Crystal record: CaCo6B4 (P6/mmm)

The starting structure is that of CaPt6B4 (P-3m1), with Pt replaced by Co.

VASP relaxed the atoms and the lattice in PBE, with PBE PAW potentials (B, Ca_pv, Co), a 520 eV cutoff, Gaussian smearing of 0.1 eV and 6×6×6 k-points along the computed cell's own vectors. The spins are collinear and spin–orbit coupling is left out, so no moment has an orbital part. An atom's moment is the part within a sphere round it, so the atoms' moments needn't add up to the cell's. In a test, a search of spin orders like the one below ended with antiparallel spins for three in four known antiferromagnets, and with parallel ones for seven in eight ferromagnets.

Computing times, on virtual CPUs of a shared server
Method | k-points | Work | Runs | Total CPU time
PBE (VASP) | 6×6×6 | 1 cell of 11 atoms, relaxed | 10 | 95 min
A total includes any relaxation, mostly from another method's geometry, and further runs for band edges, spin states, other properties or references, whose cells and meshes can differ.

The PBE formation energy is against the pure elements, each relaxed by the same method, and has no fitted corrections. In a test on known compounds, such values lay typically 0.05 eV per atom from measured enthalpies, and over 0.18 in one case of ten. It doesn't show whether the crystal is stable against other compounds.

Property | Method and value
Net spin moment of the 11-atom cell | PBE gives 0.70 μB
Formation energy | PBE gives −0.162 eV/atom
Volume | PBE gives 11.34 Å³ per atom

In PBE the state given has parallel spins, and no gap or one of under 0.1 eV. Its spins started with sizes of 2.5 μB on Co. The crystal was first relaxed from a start with parallel spins, and two other patterns of signs were then tried at that geometry. The first state is the one given. The nearest other had no atom with a moment of 0.1 μB or more, with a net moment of 0.00 μB for this cell, and lay 1 meV per atom of Co above it. So small a difference leaves the true order open. The relaxation kept the symmetry of the atoms and their starting spins. Any distortions of under 0.02 Å were then averaged out. The crystal started in the space group P-3m1 and ended in P6/mmm.

The crystal is hexagonal, P6/mmm (No. 191), with a = 5.283 Å, c = 5.161 Å. These and the sites are of the conventional cell, and the computed one has 11 atoms.

Element | Site | Position | Spin moment in PBE (μB)
B | 2d | 1/3, 2/3, 1/2 | −0.01
B | 2c | 1/3, 2/3, 0 | −0.01
Ca | 1b | 0, 0, 1/2 | −0.01
Co | 6i | 0, 1/2, 0.2468 | 0.13